Orthorhombic Mg3Hg2Se2Te3 from first principles

Mg3Hg2Se2Te3 was derived from Cd3Zn2Se2Te3 (Imm2; itself made from CdTe by substitution) by replacing Cd by Mg, then replacing Zn by Hg.

VASP relaxed the cell in PBEsol, with PBE PAW potentials (Mg, Se, Te, Hg), a 450 eV cutoff, Gaussian smearing of 0.02 eV. That geometry also served for the hybrid HSE06 (VASP). A copy was also relaxed with the machine-learned potential MACE-MPA-0 and r2SCAN (VASP).

Computing times, on virtual CPUs of a shared AMD EPYC server
Method | k-points | One run
PBEsol (VASP) | 6×6×6 | 4.8 min on 1 CPU
r2SCAN (VASP) | 6×6×6 | 2.8 min on 12 CPUs
HSE06 (VASP) | 3×3×3 | 3.9 min on 8 CPUs
DD-r2SCANH (VASP) | 3×3×3 | 4 min on 8 CPUs
MACE-MPA-0 | n/a | under 1 s on 1 CPU
One run is the wall time to compute the 10-atom cell from scratch, at fixed geometry with those k-points, plus any analysis of its bands, orbitals and charges, which differs between methods. One run of DD-r2SCANH (VASP) leaves out the run for its permittivity.

Spin-orbit coupling is left out of the properties listed below, though the crystal holds Hg and Te.

The crystal is orthorhombic (Imm2). Its primitive cell in extended XYZ format, in Å:
10
Lattice="0 -4.4848 0 -4.4791 0 0 2.2395 -2.2424 -15.6076" pbc="T T T"
Hg -2.24 -2.242 -15.371
Hg 0 -4.485 -12.426
Se -2.24 -4.485 -10.946
Se 0 -2.242 -13.885
Mg -2.24 -2.242 -9.637
Mg 0 -4.485 -6.364
Mg -2.24 -2.242 -3.073
Te 0 -2.242 -7.994
Te -2.24 -4.485 -4.709
Te 0 -2.242 -1.435

Property | Method and value
Band gap (eV) | PBEsol gives 0.63, HSE06 gives 1.45, r2SCAN gives 0.98
Formation energy (eV/atom) | PBEsol gives −0.593, MACE-MPA-0 gives −0.650
Volume per atom (Å³) | PBEsol gives 31.35, MACE-MPA-0 gives 33.14, r2SCAN gives 31.81
Bulk modulus (GPa) | PBEsol gives 42, MACE-MPA-0 gives 35, r2SCAN gives 42
Harmonic-mean electron mass (m_e) | PBEsol gives 0.099
Harmonic-mean hole mass (m_e) | PBEsol gives 0.27

In PBEsol the gap is direct; the valence edge is mainly Te p and Se p.

At 0 K, PBEsol finds no imaginary vibration at the zone centre.